Relaxed structures: Nb8Ir

Films of Nb8Ir were cut with (001) or (010) faces. Each has the bulk's composition, and bare surfaces. Indices refer to the conventional cell of the ordered crystal (Fmmm). On the cubic axes of the simpler crystal in which Nb and Ir aren't told apart, (001) is of the type {110} and (010) is of the type {100}. The in-plane lattice was held at the bulk's, and all atoms relaxed.

The (001) surface of Nb8Ir (Fmmm), 13.7 Å film, relaxed in r2SCAN:
18
Lattice="5.4278 0 0 -1.9593 4.1751 0 0 0 24.4117" pbc="T T F"
Nb 0 0 6.501
Nb 2.98 1.398 6.526
Nb 0.489 2.777 6.526
Nb 1.451 0.681 8.728
Ir -0.98 2.088 8.732
Nb 2.017 3.494 8.728
Nb 0 0 11.009
Nb 2.975 1.396 11.039
Nb 0.493 2.779 11.039
Nb 1.473 0.691 13.373
Nb -0.98 2.088 13.403
Nb 1.996 3.484 13.373
Ir 0 0 15.68
Nb 2.997 1.407 15.684
Nb 0.471 2.769 15.684
Nb 1.468 0.689 17.886
Nb -0.98 2.088 17.91
Nb 2 3.486 17.886

The (001) surface of Nb8Ir (Fmmm), 13.7 Å film, relaxed in PBEsol:
18
Lattice="5.3792 0 0 -1.9418 4.1376 0 0 0 24.4117" pbc="T T F"
Nb 0 0 6.55
Nb 2.952 1.385 6.561
Nb 0.486 2.752 6.561
Nb 1.444 0.678 8.754
Ir -0.971 2.069 8.76
Nb 1.994 3.46 8.754
Nb 0 0 11.019
Nb 2.947 1.383 11.049
Nb 0.491 2.755 11.049
Nb 1.461 0.686 13.362
Nb -0.971 2.069 13.393
Nb 1.976 3.452 13.362
Ir 0 0 15.651
Nb 2.965 1.391 15.658
Nb 0.473 2.746 15.658
Nb 1.456 0.684 17.851
Nb -0.971 2.069 17.861
Nb 1.981 3.454 17.851

The (010) surface of Nb8Ir (Fmmm), 9.7 Å film, relaxed in r2SCAN:
18
Lattice="4.612 0 0 -2.306 6.9165 0 0 0 21.0807" pbc="T T F"
Nb 0 0 6.392
Nb 2.306 1.868 6.529
Nb 0 5.048 6.529
Nb 0 2.265 8.013
Nb 2.306 4.652 8.013
Ir 2.306 0 8.228
Nb 0 0 9.654
Nb 2.306 2.325 9.689
Nb 0 4.591 9.689
Nb 2.306 0 11.426
Nb 0 2.325 11.392
Nb 2.306 4.591 11.392
Ir 0 0 12.853
Nb 2.306 2.265 13.067
Nb 0 4.652 13.067
Nb 0 1.868 14.552
Nb 2.306 5.048 14.552
Nb 2.306 0 14.689

The (010) surface of Nb8Ir (Fmmm), 9.7 Å film, relaxed in PBEsol:
18
Lattice="4.5706 0 0 -2.2853 6.8686 0 0 0 21.0807" pbc="T T F"
Nb 0 0 6.443
Nb 2.285 1.887 6.567
Nb 0 4.981 6.567
Nb 0 2.255 8.043
Nb 2.285 4.614 8.043
Ir 2.285 0 8.237
Nb 0 0 9.668
Nb 2.285 2.308 9.693
Nb 0 4.56 9.693
Nb 2.285 0 11.413
Nb 0 2.308 11.388
Nb 2.285 4.56 11.388
Ir 0 0 12.844
Nb 2.285 2.255 13.037
Nb 0 4.614 13.037
Nb 0 1.887 14.514
Nb 2.285 4.981 14.514
Nb 2.285 0 14.638
